Relaxed structures: Ca4SbTe2Cl

In Ca4SbTe2Cl, every Sb atom was replaced by P, As or Bi. Each began in the structure of Ca4SbTe2Cl, and the atoms and the lattice relaxed within its symmetry.

Ca4SbTe2Cl (I4/mmm), relaxed in r2SCAN:
{"group": "I4/mmm", "cell": {"a": 6.266, "c": 12.736}, "sites": [["Ca", "4c", 0, 0.5, 0], ["Ca", "4e", 0, 0, 0.2408], ["Cl", "2b", 0, 0, 0.5], ["Sb", "2a", 0, 0, 0], ["Te", "4d", 0, 0.5, 0.25]]}

Ca4PTe2Cl (I4/mmm), relaxed in PBEsol:
{"group": "I4/mmm", "cell": {"a": 6.002, "c": 12.595}, "sites": [["Ca", "4c", 0, 0.5, 0], ["Ca", "4e", 0, 0, 0.2185], ["Cl", "2b", 0, 0, 0.5], ["P", "2a", 0, 0, 0], ["Te", "4d", 0, 0.5, 0.25]]}

Ca4BiTe2Cl (I4/mmm), relaxed in PBEsol:
{"group": "I4/mmm", "cell": {"a": 6.232, "c": 12.511}, "sites": [["Bi", "2a", 0, 0, 0], ["Ca", "4c", 0, 0.5, 0], ["Ca", "4e", 0, 0, 0.2483], ["Cl", "2b", 0, 0, 0.5], ["Te", "4d", 0, 0.5, 0.25]]}

Ca4AsTe2Cl (I4/mmm), held on the lattice of Ca4SbTe2Cl, relaxed in r2SCAN:
{"group": "I4/mmm", "cell": {"a": 6.266, "c": 12.737}, "sites": [["As", "2a", 0, 0, 0], ["Ca", "4c", 0, 0.5, 0], ["Ca", "4e", 0, 0, 0.224], ["Cl", "2b", 0, 0, 0.5], ["Te", "4d", 0, 0.5, 0.25]]}

Ca4AsTe2Cl (I4/mmm), held on the lattice of Ca4SbTe2Cl, relaxed in PBEsol:
{"group": "I4/mmm", "cell": {"a": 6.19, "c": 12.513}, "sites": [["As", "2a", 0, 0, 0], ["Ca", "4c", 0, 0.5, 0], ["Ca", "4e", 0, 0, 0.2269], ["Cl", "2b", 0, 0, 0.5], ["Te", "4d", 0, 0.5, 0.25]]}
